Crystal record: Au2CuIn2Sn (R3m)

The starting structure is that of AuIn2 (Fm-3m), with 1/4 of the In replaced by Sn and 1/4 of the In replaced by Cu in one ordered arrangement.

The geometry is from PBEsol (420 eV cutoff) under symmetry constraints. Values from the hybrid HSE06 and the machine-learned potential PET-MAD-S 1.6 follow a separate relaxation.

Computing times, on virtual CPUs of a shared AMD EPYC server
Method | k-points | One run
PBEsol | 11×11×11 | 2.3 min on 1 CPU
r2SCAN | 11×11×11 | 2.1 min on 1 CPU
HSE06 | 9×9×9 | 1.8 min on 12 CPUs
PET-MAD-S 1.6 | n/a | under 1 s on 1 CPU
One run is the wall time to compute the 6-atom cell from scratch, at fixed geometry with those k-points, plus any analysis of its bands, orbitals and charges, which differs between methods.

HSE06 tends to make a metal's bands too wide and its moments too large, so a GGA is often nearer to measurement. The density of states is a broadened average over interpolated bands, and can be 20% or more from the value at the Fermi level itself.

The crystal is trigonal (R3m). Its primitive cell in POSCAR format:
Au2CuIn2Sn
1.0
-4.4652 0 0
2.2326 -3.867 0
2.2326 1.289 7.4917
Cu In Sn Au
1 2 1 2
Direct
0.749 0.3745 0.1235
0.2636 0.6318 0.8955
0.7551 0.8776 0.6327
0.2363 0.1181 0.3544
0.0015 0.0008 0.0023
0.9944 0.4972 0.4916

Property | PBEsol | HSE06 | PET-MAD-S 1.6
Formation energy (eV/atom) | −0.111 | −0.137 | −0.125
Volume per atom (Å³) | 21.56 | 22.15 | 21.87
Density of states at E_F (states/eV per atom) | 0.35 | 0.31 | n/a

It has no band gap in PBEsol. It has none in HSE06 either.

At 0 K, PET-MAD-S 1.6 finds almost no stiffness against one strain.